Relaxed structures: Na2SrSnCl6

In Na2SrSnCl6, every Sr atom was replaced by Ca, Ba or Pb. Each began in the structure of Na2SrSnCl6, and the atoms and the lattice relaxed within its symmetry.

Na2SrSnCl6 (R3), relaxed in LDA (VASP):
{"group": "R3", "cell": {"a": 7.042, "c": 18.209}, "sites": [["Cl", "9b", 0.0182, 0.716, 0.6], ["Cl", "9b", 0.0221, 0.3089, 0.0972], ["Na", "3a", 0, 0, 0.4973], ["Na", "3a", 0, 0, 0.9989], ["Sn", "3a", 0, 0, 0.7021], ["Sr", "3a", 0, 0, 0.2039]]}

Na2SrSnCl6 (R3), relaxed in B3LYP+SOC (our DFT code):
{"group": "R3", "cell": {"a": 7.288, "c": 19.495}, "sites": [["Cl", "9b", 0.0089, 0.7068, 0.601], ["Cl", "9b", 0.0114, 0.3067, 0.0993], ["Na", "3a", 0, 0, 0.0002], ["Na", "3a", 0, 0, 0.4957], ["Sn", "3a", 0, 0, 0.697], ["Sr", "3a", 0, 0, 0.1999]]}

Na2SrSnCl6 (R3), relaxed in PBEsol+D3 (SIESTA) (doubtful: it relaxed to a cell whose proportions differ from the given one's by over 8%):
{"group": "R3", "cell": {"a": 7.226, "c": 17.63}, "sites": [["Cl", "9b", 0.0523, 0.3647, 0.5697], ["Cl", "9b", 0.0541, 0.6823, 0.0665], ["Na", "3a", 0, 0, 0.0089], ["Na", "3a", 0, 0, 0.5085], ["Sn", "3a", 0, 0, 0.2913], ["Sr", "3a", 0, 0, 0.7891]]}

Na2CaSnCl6 (R3), relaxed in PBEsol (our DFT code):
{"group": "R3", "cell": {"a": 7.033, "c": 18.698}, "sites": [["Ca", "3a", 0, 0, 0.1968], ["Cl", "9b", 0.0028, 0.2972, 0.1015], ["Cl", "9b", 0.0337, 0.6792, 0.2666], ["Na", "3a", 0, 0, 0.498], ["Na", "3a", 0, 0, 0.9963], ["Sn", "3a", 0, 0, 0.6985]]}

Na2CaSnCl6 (R3), relaxed in r2SCAN (our DFT code):
{"group": "R3", "cell": {"a": 7.056, "c": 18.847}, "sites": [["Ca", "3a", 0, 0, 0.8035], ["Cl", "9b", 0.0089, 0.6973, 0.4003], ["Cl", "9b", 0.0407, 0.3651, 0.5658], ["Na", "3a", 0, 0, 0.0027], ["Na", "3a", 0, 0, 0.5005], ["Sn", "3a", 0, 0, 0.3013]]}

Na2CaSnCl6 (R3), relaxed in LDA (VASP):
{"group": "R3", "cell": {"a": 6.907, "c": 18.239}, "sites": [["Ca", "3a", 0, 0, 0.1976], ["Cl", "9b", 0.0138, 0.3023, 0.1003], ["Cl", "9b", 0.03, 0.6729, 0.2662], ["Na", "3a", 0, 0, 0.4997], ["Na", "3a", 0, 0, 0.9966], ["Sn", "3a", 0, 0, 0.7006]]}

Na2CaSnCl6 (R3), relaxed in r2SCAN+rVV10 (our DFT code):
{"group": "R3", "cell": {"a": 7.008, "c": 18.65}, "sites": [["Ca", "3a", 0, 0, 0.8032], ["Cl", "9b", 0.006, 0.6953, 0.4005], ["Cl", "9b", 0.0427, 0.3624, 0.5664], ["Na", "3a", 0, 0, 0.0027], ["Na", "3a", 0, 0, 0.4996], ["Sn", "3a", 0, 0, 0.3002]]}

Na2CaSnCl6 (R3), relaxed in B3LYP+SOC (our DFT code):
{"group": "R3", "cell": {"a": 7.158, "c": 19.295}, "sites": [["Ca", "3a", 0, 0, 0.8038], ["Cl", "9b", 0.0117, 0.6969, 0.4004], ["Cl", "9b", 0.0374, 0.3678, 0.5646], ["Na", "3a", 0, 0, 0.0033], ["Na", "3a", 0, 0, 0.502], ["Sn", "3a", 0, 0, 0.3022]]}

Na2BaSnCl6 (R3), relaxed in PBEsol (our DFT code):
{"group": "R3", "cell": {"a": 7.281, "c": 18.758}, "sites": [["Ba", "3a", 0, 0, 0.2093], ["Cl", "9b", 0.0196, 0.3109, 0.0958], ["Cl", "9b", 0.033, 0.6293, 0.2672], ["Na", "3a", 0, 0, 0.002], ["Na", "3a", 0, 0, 0.4938], ["Sn", "3a", 0, 0, 0.6994]]}

Na2BaSnCl6 (R3), relaxed in r2SCAN (our DFT code):
{"group": "R3", "cell": {"a": 7.353, "c": 18.601}, "sites": [["Ba", "3a", 0, 0, 0.7879], ["Cl", "9b", 0.0492, 0.3519, 0.5721], ["Cl", "9b", 0.0771, 0.7109, 0.066], ["Na", "3a", 0, 0, 0.5065], ["Na", "3a", 0, 0, 0.9974], ["Sn", "3a", 0, 0, 0.3001]]}

Na2BaSnCl6 (R3), relaxed in LDA (VASP):
{"group": "R3", "cell": {"a": 7.177, "c": 17.879}, "sites": [["Ba", "3a", 0, 0, 0.2154], ["Cl", "9b", 0.0198, 0.3831, 0.7612], ["Cl", "9b", 0.0304, 0.6188, 0.2657], ["Na", "3a", 0, 0, 0.0009], ["Na", "3a", 0, 0, 0.4936], ["Sn", "3a", 0, 0, 0.7033]]}

Na2BaSnCl6 (R3), relaxed in r2SCAN+rVV10 (our DFT code):
{"group": "R3", "cell": {"a": 7.322, "c": 18.061}, "sites": [["Ba", "3a", 0, 0, 0.7835], ["Cl", "9b", 0.0527, 0.3505, 0.5731], ["Cl", "9b", 0.0809, 0.7156, 0.067], ["Na", "3a", 0, 0, 0.5067], ["Na", "3a", 0, 0, 0.9988], ["Sn", "3a", 0, 0, 0.2971]]}

Na2BaSnCl6 (R3), relaxed in B3LYP+SOC (our DFT code):
{"group": "R3", "cell": {"a": 7.431, "c": 19.563}, "sites": [["Ba", "3a", 0, 0, 0.2065], ["Cl", "9b", 0.0197, 0.3744, 0.7631], ["Cl", "9b", 0.0312, 0.6309, 0.2685], ["Na", "3a", 0, 0, 0.0038], ["Na", "3a", 0, 0, 0.4926], ["Sn", "3a", 0, 0, 0.6962]]}

Na2PbSnCl6 (R3), relaxed in LDA (VASP):
{"group": "R3", "cell": {"a": 7.085, "c": 18.078}, "sites": [["Cl", "9b", 0.0508, 0.3615, 0.5683], ["Cl", "9b", 0.0561, 0.6891, 0.0661], ["Na", "3a", 0, 0, 0.002], ["Na", "3a", 0, 0, 0.5035], ["Pb", "3a", 0, 0, 0.7981], ["Sn", "3a", 0, 0, 0.2995]]}

Na2PbSnCl6 (R3), relaxed in r2SCAN+rVV10 (our DFT code):
{"group": "R3", "cell": {"a": 7.236, "c": 18.259}, "sites": [["Cl", "9b", 0.0255, 0.7278, 0.6015], ["Cl", "9b", 0.0281, 0.3906, 0.7653], ["Na", "3a", 0, 0, 0.4959], ["Na", "3a", 0, 0, 0.9977], ["Pb", "3a", 0, 0, 0.2008], ["Sn", "3a", 0, 0, 0.6989]]}

Na2PbSnCl6 (R3), relaxed in B3LYP+SOC (our DFT code):
{"group": "R3", "cell": {"a": 7.441, "c": 19.724}, "sites": [["Cl", "9b", 0.0653, 0.3639, 0.5642], ["Cl", "9b", 0.0687, 0.699, 0.0628], ["Na", "3a", 0, 0, 0.5036], ["Na", "3a", 0, 0, 0.9995], ["Pb", "3a", 0, 0, 0.8096], ["Sn", "3a", 0, 0, 0.3127]]}

Na2PbSnCl6 (R3), relaxed in PBEsol+D3 (SIESTA):
{"group": "R3", "cell": {"a": 7.276, "c": 17.615}, "sites": [["Cl", "9b", 0.0527, 0.3675, 0.5684], ["Cl", "9b", 0.0585, 0.6854, 0.066], ["Na", "3a", 0, 0, 0.008], ["Na", "3a", 0, 0, 0.5096], ["Pb", "3a", 0, 0, 0.7919], ["Sn", "3a", 0, 0, 0.2934]]}

Na2BaSnCl6 (R3), held on the lattice of Na2SrSnCl6, relaxed in HSE06 (our DFT code):
{"group": "R3", "cell": {"a": 7.228, "c": 19.137}, "sites": [["Ba", "3a", 0, 0, 0.7913], ["Cl", "9b", 0.0429, 0.3514, 0.5712], ["Cl", "9b", 0.0724, 0.7107, 0.0663], ["Na", "3a", 0, 0, 0.5048], ["Na", "3a", 0, 0, 0.9957], ["Sn", "3a", 0, 0, 0.302]]}

Na2BaSnCl6 (R3), held on the lattice of Na2SrSnCl6, relaxed in PBEsol (our DFT code):
{"group": "R3", "cell": {"a": 7.156, "c": 18.818}, "sites": [["Ba", "3a", 0, 0, 0.2102], ["Cl", "9b", 0.0199, 0.3754, 0.7623], ["Cl", "9b", 0.0273, 0.6208, 0.266], ["Na", "3a", 0, 0, 0.0038], ["Na", "3a", 0, 0, 0.4954], ["Sn", "3a", 0, 0, 0.6993]]}

Na2BaSnCl6 (R3), held on the lattice of Na2SrSnCl6, relaxed in r2SCAN (our DFT code):
{"group": "R3", "cell": {"a": 7.198, "c": 18.876}, "sites": [["Ba", "3a", 0, 0, 0.2119], ["Cl", "9b", 0.0157, 0.3804, 0.7612], ["Cl", "9b", 0.0258, 0.6135, 0.266], ["Na", "3a", 0, 0, 0.0049], ["Na", "3a", 0, 0, 0.4959], ["Sn", "3a", 0, 0, 0.6993]]}

Na2BaSnCl6 (R3), held on the lattice of Na2SrSnCl6, relaxed in LDA (VASP):
{"group": "R3", "cell": {"a": 7.043, "c": 18.205}, "sites": [["Ba", "3a", 0, 0, 0.7853], ["Cl", "9b", 0.0485, 0.3507, 0.5719], ["Cl", "9b", 0.0804, 0.7232, 0.0689], ["Na", "3a", 0, 0, 0.5043], ["Na", "3a", 0, 0, 0.9961], ["Sn", "3a", 0, 0, 0.2983]]}

Na2BaSnCl6 (R3), held on the lattice of Na2SrSnCl6, relaxed in r2SCAN+rVV10 (our DFT code):
{"group": "R3", "cell": {"a": 7.159, "c": 18.562}, "sites": [["Ba", "3a", 0, 0, 0.7853], ["Cl", "9b", 0.0499, 0.3479, 0.5727], ["Cl", "9b", 0.0822, 0.7247, 0.0682], ["Na", "3a", 0, 0, 0.504], ["Na", "3a", 0, 0, 0.9953], ["Sn", "3a", 0, 0, 0.299]]}

Na2BaSnCl6 (R3), held on the lattice of Na2SrSnCl6, relaxed in B3LYP+SOC (our DFT code):
{"group": "R3", "cell": {"a": 7.288, "c": 19.5}, "sites": [["Ba", "3a", 0, 0, 0.2077], ["Cl", "9b", 0.0165, 0.3742, 0.7625], ["Cl", "9b", 0.0254, 0.6222, 0.267], ["Na", "3a", 0, 0, 0.0049], ["Na", "3a", 0, 0, 0.4954], ["Sn", "3a", 0, 0, 0.6973]]}
